Crystal record: Zr4TiZn (Cmmm)

The starting structure is a calculated one from the Alexandria database (agm003749703).

How was it computed?
Our DFT code relaxed the cell in r2SCAN, with our DFT code's soft PAW datasets, plane waves to 500 eV, Gaussian smearing of 0.1 eV. That geometry also served for the hybrid HSE06 (our DFT code). A copy was also relaxed with PBEsol (our DFT code) and the machine-learned potential MACE-MPA-0.

Computing times, on virtual CPUs of a shared AMD EPYC server
Method | k-points | One run
r2SCAN (our DFT code) | 10×10×9 | 82 s on 1 CPU
r2SCAN (GPAW) | 10×10×9 | not given
PBEsol (our DFT code) | 10×10×9 | 63 s on 1 CPU
r2SCAN+SOC (our DFT code) | 10×10×9 | 1.7 min on 2 CPUs
mBEEF (VASP) | 10×10×9 | not given
HISS (our DFT code) | 10×10×9 | 77 s on 12 CPUs
HSE06 (our DFT code) | 10×10×9 | 50 s on 12 CPUs
MACE-MPA-0 | n/a | under 1 s on 1 CPU
PBEsol+DMFT (w2dynamics) | 8×8×8 | not given
One run is the wall time to compute the 6-atom cell from scratch, at fixed geometry with those k-points, plus any analysis of its bands, orbitals and charges, which differs between methods. DMFT's k-points and times are for primitive cells, which can have fewer atoms, and one run covers its bands and all the iterations of its loop.

HSE06 tends to make a metal's bands too wide and its moments too large, so a GGA is often nearer to measurement. The density of states is a broadened average over interpolated bands, and can be 20% or more from the value at the Fermi level itself.

Where are the atoms?
data_Zr4TiZn
_symmetry_space_group_name_H-M 'Cmmm'
_symmetry_Int_Tables_number 65
_cell_length_a 4.383
_cell_length_b 12.972
_cell_length_c 4.342
_cell_angle_alpha 90
_cell_angle_beta 90
_cell_angle_gamma 90
loop_
_atom_site_label
_atom_site_fract_x
_atom_site_fract_y
_atom_site_fract_z
Ti1 0 0 0
Zn1 0 0.5 0.5
Zr1 0 0.3419 0
Zr2 0 0.1597 0.5

What does the calculation predict?
Property | Method and value
Formation energy (eV/atom) | r2SCAN gives −0.028, PBEsol gives −0.048, MACE-MPA-0 gives −0.051
Volume per atom (Å³) | r2SCAN gives 20.57, PBEsol gives 19.74, MACE-MPA-0 gives 20.54
Bulk modulus (GPa) | PBEsol gives 101, MACE-MPA-0 gives 93
Density of states at E_F (states/eV per atom) | r2SCAN gives 1.17, HSE06 gives 0.84, PBEsol gives 1.23
Shear modulus (GPa) | PBEsol gives 31, MACE-MPA-0 gives 30
Debye temperature from elasticity (K) | PBEsol gives 266, MACE-MPA-0 gives 264
Highest phonon at Γ (cm⁻¹) | PBEsol gives 221, MACE-MPA-0 gives 151

It has no band gap in r2SCAN, and the states at the Fermi level are mainly Zr d and Ti d. It has none in HISS or HSE06 either. Dynamical mean-field theory (PBEsol+DMFT in w2dynamics; U = 3.7 eV and J = 0.57 eV on Ti d) describes the paramagnet at 600 K. Such results depend on U and J. The paramagnet is a Fermi liquid. It has a mass enhancement of 1.1 and no large unscreened d moment.

What is known of its stability?
At 0 K, PBEsol finds no imaginary vibration at the zone centre.